Relaxed structures: Au5Sn

In Au5Sn, one Au atom in 20 (next to 9 Au and 3 Sn) was replaced by Ti, V or W. All runs used one cell of 24 atoms, in which the atoms and the lattice relaxed.

Au5Sn (R32), relaxed in HSE12s:
{"group": "R32", "cell": {"a": 5.155, "c": 14.387}, "sites": [["Au", "6c", 0, 0, 0.1687], ["Au", "9d", 0, 0.67, 0], ["Sn", "3b", 0, 0, 0.5]]}

Ti substituting for Au (next to 9 Au and 3 Sn) in Au5Sn (R32), 1 in 20, relaxed in PBEsol:
{"group": "R3", "cell": {"a": 10.172, "c": 14.333}, "sites": [["Au", "3a", 0, 0, 0.8326], ["Au", "9b", 0.0022, 0.4993, 0.1703], ["Au", "9b", 0.0027, 0.1657, 0.3304], ["Au", "9b", 0.0055, 0.6697, 0.3335], ["Au", "9b", 0.0083, 0.5065, 0.8293], ["Au", "9b", 0.1633, 0.0029, 0.0031], ["Au", "9b", 0.1665, 0.4964, 0.3335], ["Sn", "3a", 0, 0, 0.4985], ["Sn", "9b", 0.0041, 0.4991, 0.5004], ["Ti", "3a", 0, 0, 0.1677]]}

Ti substituting for Au (next to 9 Au and 3 Sn) in Au5Sn (R32), 1 in 20, relaxed in r2SCAN:
{"group": "R3", "cell": {"a": 10.25, "c": 14.519}, "sites": [["Au", "3a", 0, 0, 0.8337], ["Au", "9b", 0.0006, 0.1642, 0.3295], ["Au", "9b", 0.0034, 0.4986, 0.1699], ["Au", "9b", 0.008, 0.6713, 0.3334], ["Au", "9b", 0.0103, 0.5099, 0.8292], ["Au", "9b", 0.1632, 0.0038, 0.0041], ["Au", "9b", 0.1657, 0.4976, 0.3337], ["Sn", "3a", 0, 0, 0.4979], ["Sn", "9b", 0.0048, 0.4982, 0.5005], ["Ti", "3a", 0, 0, 0.1675]]}

V substituting for Au (next to 9 Au and 3 Sn) in Au5Sn (R32), 1 in 20, spin-polarized, relaxed in PBEsol:
{"group": "R3", "cell": {"a": 10.167, "c": 14.302}, "sites": [["Au", "3a", 0, 0, 0.8318], ["Au", "9b", 0.0014, 0.4993, 0.1703], ["Au", "9b", 0.0038, 0.1662, 0.3307], ["Au", "9b", 0.0042, 0.6694, 0.3334], ["Au", "9b", 0.0059, 0.5048, 0.8292], ["Au", "9b", 0.1634, 0.0024, 0.0026], ["Au", "9b", 0.1669, 0.4964, 0.3337], ["Sn", "3a", 0, 0, 0.4992], ["Sn", "9b", 0.001, 0.4984, 0.5006], ["V", "3a", 0, 0, 0.1676]]}

V substituting for Au (next to 9 Au and 3 Sn) in Au5Sn (R32), 1 in 20, spin-polarized, relaxed in r2SCAN:
{"group": "R3", "cell": {"a": 10.267, "c": 14.447}, "sites": [["Au", "3a", 0, 0, 0.8319], ["Au", "9b", 0.0022, 0.4993, 0.1702], ["Au", "9b", 0.0029, 0.1656, 0.3308], ["Au", "9b", 0.0043, 0.6692, 0.3334], ["Au", "9b", 0.0068, 0.5064, 0.8299], ["Au", "9b", 0.163, 0.0012, 0.0024], ["Au", "9b", 0.1666, 0.4965, 0.3339], ["Sn", "3a", 0, 0, 0.4989], ["Sn", "9b", 0.0016, 0.4978, 0.5001], ["V", "3a", 0, 0, 0.1674]]}

W substituting for Au (next to 9 Au and 3 Sn) in Au5Sn (R32), 1 in 20, relaxed in PBEsol:
{"group": "R3", "cell": {"a": 10.168, "c": 14.327}, "sites": [["Au", "3a", 0, 0, 0.8307], ["Au", "9b", 0.004, 0.164, 0.0008], ["Au", "9b", 0.0049, 0.6776, 0.6674], ["Au", "9b", 0.0158, 0.1696, 0.3304], ["Au", "9b", 0.1636, 0.3353, 0.5033], ["Au", "9b", 0.1657, 0.4956, 0.3351], ["Au", "9b", 0.1658, 0.83, 0.1595], ["Sn", "3a", 0, 0, 0.5011], ["Sn", "9b", 0.1693, 0.3417, 0.8376], ["W", "3a", 0, 0, 0.1664]]}

W substituting for Au (next to 9 Au and 3 Sn) in Au5Sn (R32), 1 in 20, relaxed in r2SCAN:
{"group": "R3", "cell": {"a": 10.336, "c": 14.362}, "sites": [["Au", "3a", 0, 0, 0.83], ["Au", "9b", 0.0044, 0.6438, 0.3362], ["Au", "9b", 0.0108, 0.1674, 0.9997], ["Au", "9b", 0.0391, 0.176, 0.3294], ["Au", "9b", 0.1575, 0.3354, 0.5029], ["Au", "9b", 0.1605, 0.8202, 0.1564], ["Au", "9b", 0.172, 0.4932, 0.3343], ["Sn", "3a", 0, 0, 0.4997], ["Sn", "9b", 0.1683, 0.3514, 0.8431], ["W", "3a", 0, 0, 0.1643]]}

W substituting for Au (next to 9 Au and 3 Sn) in Au5Sn (R32), 1 in 20, relaxed in HSE06:
{"group": "R3", "cell": {"a": 10.246, "c": 14.496}, "sites": [["Au", "3a", 0, 0, 0.8303], ["Au", "9b", 0.0051, 0.6583, 0.3345], ["Au", "9b", 0.0055, 0.165, 0.0004], ["Au", "9b", 0.0194, 0.1704, 0.3305], ["Au", "9b", 0.1627, 0.3365, 0.5026], ["Au", "9b", 0.1642, 0.8266, 0.1599], ["Au", "9b", 0.1666, 0.4959, 0.3347], ["Sn", "3a", 0, 0, 0.5003], ["Sn", "9b", 0.1694, 0.347, 0.839], ["W", "3a", 0, 0, 0.1647]]}

W substituting for Au (next to 9 Au and 3 Sn) in Au5Sn (R32), 1 in 20, relaxed in HSE12s:
{"group": "R3", "cell": {"a": 10.233, "c": 14.529}, "sites": [["Au", "3a", 0, 0, 0.8306], ["Au", "9b", 0.005, 0.6602, 0.3343], ["Au", "9b", 0.0056, 0.1652, 0.0005], ["Au", "9b", 0.0156, 0.1691, 0.3307], ["Au", "9b", 0.1633, 0.3372, 0.5022], ["Au", "9b", 0.1648, 0.8267, 0.1609], ["Au", "9b", 0.1662, 0.4968, 0.3346], ["Sn", "3a", 0, 0, 0.5002], ["Sn", "9b", 0.1702, 0.3475, 0.8383], ["W", "3a", 0, 0, 0.1646]]}
